Computed properties of W2CuAl (Pmmm)

W2CuAl was built from Ti2CuAl (Pmmm; itself made from TiAl by substitution) by replacing Ti by W.

r2SCAN: meta-GGA DFT (our DFT code), gave the structure
PBEsol: plane-wave DFT (our DFT code), relaxed for itself

Computing times, on virtual CPUs of a shared AMD EPYC server
Method | k-points | One run
r2SCAN (our DFT code) | 14×10×7 | 51 s on 1 CPU
r2SCAN (VASP) | 14×10×7 | not given
PBEsol (our DFT code) | 14×10×7 | 35 s on 1 CPU
r2SCAN+SOC (our DFT code) | 14×10×7 | 93 s on 1 CPU
HSE06 (our DFT code) | 11×8×6 | 54 s on 2 CPUs
HSE12 (our DFT code) | 11×8×6 | 60 s on 2 CPUs
RPA@r2SCAN (VASP) | n/a | not given
One run is the wall time to compute the 4-atom cell from scratch, at fixed geometry with those k-points, plus any analysis of its bands, orbitals and charges, which differs between methods. The RPA's time for a cell covers about twenty starts of its program, on the primitive cell and several k-meshes, which count as one run.

A machine-learned potential finds that this structure, once disturbed, distorts and gains at least 26 meV per atom. The plasma energy is the unscreened one, from the bands' slopes on the Fermi surface, which was sampled on a fine grid of its own, and not on the k-mesh. It is not the plasmon's energy, which is shifted by transitions between bands. Among metals that have been measured, Drude fits to optical data mostly come within 10% of such values for simple and noble metals. They are up to about 40% lower for transition metals and their compounds, and lower still for strongly correlated ones. The mean over directions is a root mean square. Spin-orbit coupling can matter with W: in tests on metals with 5d elements, it lowered the plasma energy by 5% typically and 17% at most. The product ρλ of resistivity and mean free path follows from the Fermi surface alone, which was sampled on a fine grid of its own, and not on the k-mesh. It assumes one mean free path λ for all electrons, and gives neither ρ nor λ by itself. The smaller it is, the less resistivity a thin film's or wire's surfaces add. As a guide to real films it is rough: among metals that have been measured, fits to resistivity against thickness match it for some, and are larger for most, at times tenfold. The mean over directions is a harmonic one. Spin-orbit coupling can matter with W: in tests on W and Pt, it raised ρλ by 10 to 25%.

The crystal is orthorhombic (Pmmm). Its primitive cell in extended XYZ format, in Å:
4
Lattice="2.659 0 0 0 4.1776 0 0 0 5.2414" pbc="T T T"
Al 0 0 0
W 1.33 2.089 1.299
W 1.33 2.089 3.942
Cu 0 0 2.621

At 0 K, PBEsol finds it unstable, with imaginary vibration at the zone centre (down to 37i cm⁻¹). In r2SCAN it is unstable against its elements. The RPA's numerical error is about 5 meV per atom in a crystal with a clear gap and 15 in one without, or at times three times that, so it doesn't resolve smaller differences. In RPA@r2SCAN (VASP), at the r2SCAN geometry, this crystal's formation energy from the elements is 0.199 eV/atom.

Property | r2SCAN | PBEsol
Formation energy (eV/atom) | 0.176 | 0.174
Volume per atom (Å³) | 14.56 | 14.39
Drude plasma energy (mean over directions), in eV | 5.66 | 5.64
Resistivity times mean free path, ρλ (mean over directions), in 10⁻¹⁶ Ω m² | 10.40 | 9.89

It has no band gap in r2SCAN, and the states at the Fermi level are mainly W d. It has none in HSE06 or HSE12 either. The force field EAM disagrees on the volume per atom, giving 16.00 Å³.